Relaxed structures: Pt3PdGeSi3

The amount of Al in Pt3PdGeSi3 was varied, by putting it in place of one Si atom (next to 2 Pd, 4 Pt and 2 Si) in cells of 32 and 16 atoms. In each cell the atoms and the lattice relaxed.

Al substituting for Si (next to 2 Pd, 4 Pt and 2 Si) in Pt3PdGeSi3 (Pm), 8.33% Al, relaxed in PBE (VASP):
32
Lattice="-5.6942 0 6.1009 5.6869 0 6.0944 -5.6905 7.2388 0.0033" pbc="T T T"
Pt -2.85 5.413 1.806
Pt -2.842 1.81 1.853
Si -4.638 3.603 2.516
Si -4.65 7.234 2.546
Ge -6.711 5.433 3.549
Ge -1.02 5.425 3.545
Ge -1.023 1.81 3.589
Pt -2.889 7.166 4.234
Pt -2.913 3.621 4.278
Pt -8.604 7.238 4.282
Pd -5.67 3.617 4.983
Pd 0.006 3.636 4.982
Pd -5.684 7.222 4.985
Si -3.876 1.81 5.604
Al 1.83 1.81 5.57
Si -3.871 5.432 5.609
Si -1.807 0.001 6.598
Si 3.862 0.018 6.57
Si -7.519 3.601 6.576
Si -1.807 3.618 6.598
Pt -5.662 5.425 7.246
Pt 0.028 5.433 7.243
Pt -5.664 1.81 7.256
Pt -0.016 1.81 7.279
Pt -2.88 1.81 7.921
Pt -2.854 5.445 7.904
Si 1.049 0.016 8.611
Si -4.654 3.624 8.643
Ge -1.083 1.81 9.686
Pt -2.892 3.692 10.331
Pd 0.017 0.003 11.077
Si -3.875 5.426 11.707

Al substituting for Si (next to 2 Pd, 4 Pt and 2 Si) in Pt3PdGeSi3 (Pm), 16.7% Al, relaxed in PBE (VASP):
16
Lattice="-5.6645 3.628 0.0122 5.6645 3.628 -0.0122 0.0131 3.628 -6.1161" pbc="T T T"
Si -1.805 7.255 -5.63
Si 3.859 7.257 -5.642
Pt 0.049 5.442 -4.948
Pt -0.004 9.07 -4.933
Pt -2.807 5.442 -4.286
Pt 2.812 5.442 -4.29
Si 1.056 3.599 -3.583
Si 1.056 7.285 -3.583
Ge -0.957 5.442 -2.535
Ge 4.587 5.442 -2.536
Pt 2.797 3.545 -1.869
Pt -2.867 3.711 -1.856
Pd 0.015 3.595 -1.114
Pd 0.015 7.288 -1.114
Si 1.804 1.814 -0.489
Al 1.825 5.442 -0.543
